Relaxed structures: BSb

Biaxial strain was applied to a sheet of BSb in its plane. Positive strain is tensile. Only the atoms relaxed in the strained cells.

A sheet of BSb, +1.2% biaxial strain in its plane, relaxed in PBE (Quantum ESPRESSO):
2
Lattice="3.7745 0 0 -1.8872 3.2688 0 0 0 13" pbc="T T F"
B 0 0 6.5
Sb 0 2.179 6.5

A sheet of BSb, +2.4% biaxial strain in its plane, relaxed in PBE (Quantum ESPRESSO):
2
Lattice="3.8192 0 0 -1.9096 3.3076 0 0 0 13" pbc="T T F"
B 0 0 6.5
Sb 0 2.205 6.5

A sheet of BSb, +3.6% biaxial strain in its plane, relaxed in PBE (Quantum ESPRESSO):
2
Lattice="3.864 0 0 -1.932 3.3463 0 0 0 13" pbc="T T F"
B 0 0 6.5
Sb 0 2.231 6.5
